Relaxed structures: Zn6SeTe5

Films of Zn6SeTe5 with (100) faces were cut to different thicknesses. Each has the bulk's composition, and bare surfaces. Indices refer to the conventional cell of the ordered crystal (C2). On the cubic axes of the simpler crystal in which Se and Te aren't told apart, (100) is of the type {110}. The in-plane lattice was held at the bulk's, and all atoms relaxed.

The (100) surface of Zn6SeTe5 (C2), 6.4 Å film, relaxed in PBEsol (Quantum ESPRESSO):
12
Lattice="8.4916 0 0 0 5.9901 0 0 0 17.2433" pbc="T T F"
Te 4.305 4.483 6.324
Te 8.428 4.483 6.324
Zn 2.121 3.301 6.985
Zn 6.366 3.121 7.054
Te 2.121 1.294 8.622
Se 6.366 1.283 8.622
Zn 4.338 5.786 8.622
Zn 8.395 5.786 8.622
Zn 6.366 3.121 10.19
Zn 2.121 3.301 10.259
Te 4.305 4.483 10.92
Te 8.428 4.483 10.92

The (100) surface of Zn6SeTe5 (C2), 12.7 Å film, relaxed in PBEsol (Quantum ESPRESSO):
24
Lattice="8.4916 0 0 0 5.9901 0 0 0 23.604" pbc="T T F"
Te 4.319 4.528 6.288
Te 8.414 4.531 6.302
Zn 2.122 3.422 7.035
Zn 6.364 3.221 7.159
Zn 4.339 5.928 8.498
Zn 8.393 5.949 8.502
Te 2.125 1.392 8.62
Se 6.361 1.38 8.697
Zn 6.371 2.82 10.718
Te 4.273 4.421 10.687
Te 8.459 4.417 10.677
Zn 2.116 2.917 10.757
Zn 4.245 5.912 12.847
Te 2.088 1.426 12.917
Te 6.395 1.422 12.927
Zn 8.482 5.815 12.886
Se 0.001 4.375 14.907
Te 4.236 4.387 14.984
Zn 2.023 2.933 15.106
Zn 6.461 2.954 15.102
Zn 8.489 0.226 16.445
Zn 4.239 0.427 16.569
Te 2.043 1.533 17.316
Te 6.44 1.536 17.302

The (100) surface of Zn6SeTe5 (C2), 19.1 Å film, relaxed in PBEsol (Quantum ESPRESSO):
36
Lattice="8.4916 0 0 0 5.9901 0 0 0 29.9647" pbc="T T F"
Te 4.319 4.558 6.285
Te 8.413 4.565 6.313
Zn 2.123 3.448 7.025
Zn 6.363 3.246 7.148
Zn 4.34 5.949 8.502
Zn 8.392 5.974 8.52
Te 2.126 1.416 8.602
Se 6.359 1.405 8.682
Zn 2.113 2.949 10.726
Zn 6.375 2.855 10.686
Te 4.273 4.45 10.693
Te 8.46 4.453 10.702
Te 2.081 1.446 12.877
Te 6.402 1.439 12.882
Zn 8.483 5.833 12.943
Zn 4.244 5.955 12.856
Zn 2.022 3.014 14.984
Zn 6.461 3.014 14.981
Te 4.241 4.435 14.982
Se 8.487 4.433 14.982
Zn -0.001 5.833 17.021
Te 2.08 1.439 17.083
Te 6.402 1.446 17.088
Zn 4.238 5.955 17.109
Zn 6.369 2.949 19.239
Zn 2.107 2.855 19.279
Te 4.209 4.45 19.271
Te 0.023 4.453 19.262
Se 2.123 1.405 21.282
Te 6.356 1.416 21.363
Zn 0.09 5.974 21.444
Zn 4.143 5.949 21.463
Zn 2.12 3.246 22.816
Zn 6.36 3.448 22.94
Te 0.07 4.565 23.652
Te 4.163 4.558 23.68
